Relaxed structures: MgZnO2

The crystal structure of MgZnO2 was changed from Cm to R-3m or P3m1. The composition was held, and the atoms and the lattice relaxed within each structure's symmetry.

MgZnO2 (Cm), relaxed in PBEsol (VASP):
{"group": "Cm", "cell": {"a": 11.764, "b": 3.269, "c": 7.621, "beta": 103.86}, "sites": [["Mg", "2a", 0.0538, 0, 0.6129], ["Mg", "2a", 0.2198, 0.5, 0.9451], ["Mg", "2a", 0.442, 0, 0.8883], ["O", "2a", 0.0187, 0.5, 0.1493], ["O", "2a", 0.0701, 0.5, 0.7615], ["O", "2a", 0.1823, 0, 0.4864], ["O", "2a", 0.24, 0, 0.0918], ["O", "2a", 0.3492, 0.5, 0.819], ["O", "2a", 0.4051, 0.5, 0.4271], ["Zn", "2a", 0.1133, 0, 0.2245], ["Zn", "2a", 0.2771, 0.5, 0.5561], ["Zn", "2a", 0.3891, 0, 0.2775]]}

MgZnO2 (Cm), relaxed in PBE (SIESTA):
{"group": "Cm", "cell": {"a": 11.899, "b": 3.318, "c": 7.728, "beta": 103.5}, "sites": [["Mg", "2a", 0.0537, 0, 0.613], ["Mg", "2a", 0.2192, 0.5, 0.9456], ["Mg", "2a", 0.4415, 0, 0.8889], ["O", "2a", 0.0191, 0.5, 0.1489], ["O", "2a", 0.0703, 0.5, 0.7614], ["O", "2a", 0.1826, 0, 0.486], ["O", "2a", 0.2405, 0, 0.0919], ["O", "2a", 0.3491, 0.5, 0.8182], ["O", "2a", 0.4056, 0.5, 0.4268], ["Zn", "2a", 0.1131, 0, 0.2251], ["Zn", "2a", 0.277, 0.5, 0.5559], ["Zn", "2a", 0.3889, 0, 0.2777]]}

MgZnO2 (P3m1), relaxed in PBE (SIESTA):
{"group": "P3m1", "cell": {"a": 3.318, "c": 5.177}, "sites": [["Mg", "1b", "1/3", "2/3", 0.4949], ["O", "1b", "1/3", "2/3", 0.885], ["O", "1c", "2/3", "1/3", 0.39], ["Zn", "1c", "2/3", "1/3", 0.002]]}
